Relaxed structures: MgCdZn2S4

Biaxial strain was applied to MgCdZn2S4 in the (001) plane. Positive strain is tensile. Indices refer to the conventional cell of the ordered crystal (Cm). The atoms and the rest of the lattice relaxed, so that the only stress is the imposed one.

MgCdZn2S4 (Cm), relaxed in r2SCAN+SOC:
{"group": "Cm", "cell": {"a": 13.056, "b": 3.928, "c": 6.863, "beta": 99.77}, "sites": [["Cd", "2a", 0.2456, 0, 0.7375], ["Mg", "2a", 0.4991, 0.5, 0.9965], ["S", "2a", 0.1731, 0.5, 0.529], ["S", "2a", 0.1889, 0, 0.0716], ["S", "2a", 0.4295, 0.5, 0.3096], ["S", "2a", 0.4424, 0, 0.7965], ["Zn", "2a", 0.2475, 0.5, 0.2437], ["Zn", "2a", 0.4914, 0, 0.4836]]}

MgCdZn2S4 (Cm), +0.8% biaxial strain in the (001) plane, relaxed in r2SCAN:
{"group": "Cm", "cell": {"a": 13.162, "b": 3.96, "c": 6.815, "beta": 100.36}, "sites": [["Cd", "2a", 0.254, 0.5, 0.2632], ["Mg", "2a", 0.0005, 0, 0.0035], ["S", "2a", 0.0579, 0.5, 0.2029], ["S", "2a", 0.0709, 0, 0.6903], ["S", "2a", 0.3112, 0.5, 0.928], ["S", "2a", 0.3273, 0, 0.4709], ["Zn", "2a", 0.0085, 0.5, 0.5167], ["Zn", "2a", 0.2524, 0, 0.7565]]}

MgCdZn2S4 (Cm), +0.8% biaxial strain in the (001) plane, relaxed in PBEsol:
{"group": "Cm", "cell": {"a": 13.079, "b": 3.936, "c": 6.776, "beta": 100.38}, "sites": [["Cd", "2a", 0.2544, 0.5, 0.2632], ["Mg", "2a", 0.0006, 0, 0.0036], ["S", "2a", 0.0588, 0.5, 0.2048], ["S", "2a", 0.0708, 0, 0.6891], ["S", "2a", 0.3103, 0.5, 0.9279], ["S", "2a", 0.3272, 0, 0.4704], ["Zn", "2a", 0.0084, 0.5, 0.517], ["Zn", "2a", 0.2521, 0, 0.7561]]}

MgCdZn2S4 (Cm), +0.8% biaxial strain in the (001) plane, relaxed in r2SCAN+SOC:
{"group": "Cm", "cell": {"a": 13.16, "b": 3.959, "c": 6.814, "beta": 100.36}, "sites": [["Cd", "2a", 0.254, 0.5, 0.2632], ["Mg", "2a", 0.0005, 0, 0.0035], ["S", "2a", 0.0579, 0.5, 0.2029], ["S", "2a", 0.0709, 0, 0.6903], ["S", "2a", 0.3112, 0.5, 0.9281], ["S", "2a", 0.3273, 0, 0.4708], ["Zn", "2a", 0.0085, 0.5, 0.5167], ["Zn", "2a", 0.2524, 0, 0.7565]]}

MgCdZn2S4 (Cm), +1.6% biaxial strain in the (001) plane, relaxed in r2SCAN:
{"group": "Cm", "cell": {"a": 13.267, "b": 3.991, "c": 6.766, "beta": 100.97}, "sites": [["Cd", "2a", 0.2536, 0.5, 0.2638], ["Mg", "2a", 0, 0, 0.0034], ["S", "2a", 0.0582, 0.5, 0.2023], ["S", "2a", 0.0712, 0, 0.6904], ["S", "2a", 0.3112, 0.5, 0.9278], ["S", "2a", 0.3277, 0, 0.4708], ["Zn", "2a", 0.0084, 0.5, 0.5169], ["Zn", "2a", 0.2522, 0, 0.7566]]}

MgCdZn2S4 (Cm), +1.6% biaxial strain in the (001) plane, relaxed in PBEsol:
{"group": "Cm", "cell": {"a": 13.184, "b": 3.967, "c": 6.727, "beta": 101.0}, "sites": [["Cd", "2a", 0.254, 0.5, 0.264], ["Mg", "2a", 0.0001, 0, 0.0035], ["S", "2a", 0.0591, 0.5, 0.2041], ["S", "2a", 0.0711, 0, 0.689], ["S", "2a", 0.3103, 0.5, 0.9277], ["S", "2a", 0.3276, 0, 0.4704], ["Zn", "2a", 0.0083, 0.5, 0.5171], ["Zn", "2a", 0.252, 0, 0.7563]]}

MgCdZn2S4 (Cm), +1.6% biaxial strain in the (001) plane, relaxed in r2SCAN+SOC:
{"group": "Cm", "cell": {"a": 13.265, "b": 3.991, "c": 6.766, "beta": 100.97}, "sites": [["Cd", "2a", 0.2536, 0.5, 0.2638], ["Mg", "2a", 0, 0, 0.0035], ["S", "2a", 0.0582, 0.5, 0.2023], ["S", "2a", 0.0712, 0, 0.6903], ["S", "2a", 0.3112, 0.5, 0.9278], ["S", "2a", 0.3277, 0, 0.4707], ["Zn", "2a", 0.0084, 0.5, 0.5169], ["Zn", "2a", 0.2522, 0, 0.7566]]}

MgCdZn2S4 (Cm), +2.4% biaxial strain in the (001) plane, relaxed in r2SCAN:
{"group": "Cm", "cell": {"a": 13.372, "b": 4.022, "c": 6.718, "beta": 101.61}, "sites": [["Cd", "2a", 0.2533, 0.5, 0.2644], ["Mg", "2a", 0.4996, 0.5, 0.0033], ["S", "2a", 0.0584, 0.5, 0.2017], ["S", "2a", 0.0715, 0, 0.6904], ["S", "2a", 0.3112, 0.5, 0.9276], ["S", "2a", 0.3281, 0, 0.4708], ["Zn", "2a", 0.0084, 0.5, 0.517], ["Zn", "2a", 0.2521, 0, 0.7568]]}

MgCdZn2S4 (Cm), +2.4% biaxial strain in the (001) plane, relaxed in PBEsol:
{"group": "Cm", "cell": {"a": 13.288, "b": 3.999, "c": 6.678, "beta": 101.66}, "sites": [["Cd", "2a", 0.2536, 0.5, 0.2646], ["Mg", "2a", 0.4997, 0.5, 0.0034], ["S", "2a", 0.0594, 0.5, 0.2034], ["S", "2a", 0.0715, 0, 0.689], ["S", "2a", 0.3103, 0.5, 0.9274], ["S", "2a", 0.328, 0, 0.4705], ["Zn", "2a", 0.0082, 0.5, 0.5172], ["Zn", "2a", 0.2518, 0, 0.7565]]}

MgCdZn2S4 (Cm), +2.4% biaxial strain in the (001) plane, relaxed in r2SCAN+SOC:
{"group": "Cm", "cell": {"a": 13.37, "b": 4.022, "c": 6.718, "beta": 101.61}, "sites": [["Cd", "2a", 0.2533, 0.5, 0.2644], ["Mg", "2a", 0.4996, 0.5, 0.0034], ["S", "2a", 0.0585, 0.5, 0.2017], ["S", "2a", 0.0715, 0, 0.6904], ["S", "2a", 0.3112, 0.5, 0.9276], ["S", "2a", 0.3281, 0, 0.4707], ["Zn", "2a", 0.0084, 0.5, 0.517], ["Zn", "2a", 0.2521, 0, 0.7568]]}

MgCdZn2S4 (Cm), +2.4% biaxial strain in the (001) plane, other dimensions held, relaxed in r2SCAN:
{"group": "Cm", "cell": {"a": 13.371, "b": 4.022, "c": 6.869, "beta": 100.0}, "sites": [["Cd", "2a", 0.2541, 0.5, 0.2645], ["Mg", "2a", 0.0001, 0, 0.0045], ["S", "2a", 0.0586, 0.5, 0.2026], ["S", "2a", 0.071, 0, 0.6898], ["S", "2a", 0.3111, 0.5, 0.9277], ["S", "2a", 0.3274, 0, 0.47], ["Zn", "2a", 0.0083, 0.5, 0.5164], ["Zn", "2a", 0.2521, 0, 0.7565]]}

MgCdZn2S4 (Cm), +2.4% biaxial strain in the (001) plane, other dimensions held, relaxed in PBEsol:
{"group": "Cm", "cell": {"a": 13.287, "b": 3.999, "c": 6.831, "beta": 100.01}, "sites": [["Cd", "2a", 0.2545, 0.5, 0.2645], ["Mg", "2a", 0.0002, 0, 0.0047], ["S", "2a", 0.0596, 0.5, 0.2045], ["S", "2a", 0.0709, 0, 0.6885], ["S", "2a", 0.3102, 0.5, 0.9275], ["S", "2a", 0.3273, 0, 0.4695], ["Zn", "2a", 0.0082, 0.5, 0.5167], ["Zn", "2a", 0.2518, 0, 0.7561]]}

MgCdZn2S4 (Cm), +2.4% biaxial strain in the (001) plane, other dimensions held, relaxed in r2SCAN+SOC:
{"group": "Cm", "cell": {"a": 13.369, "b": 4.022, "c": 6.868, "beta": 100.0}, "sites": [["Cd", "2a", 0.2541, 0.5, 0.2645], ["Mg", "2a", 0.0001, 0, 0.0045], ["S", "2a", 0.0586, 0.5, 0.2026], ["S", "2a", 0.071, 0, 0.6898], ["S", "2a", 0.3111, 0.5, 0.9278], ["S", "2a", 0.3274, 0, 0.47], ["Zn", "2a", 0.0083, 0.5, 0.5164], ["Zn", "2a", 0.2521, 0, 0.7565]]}
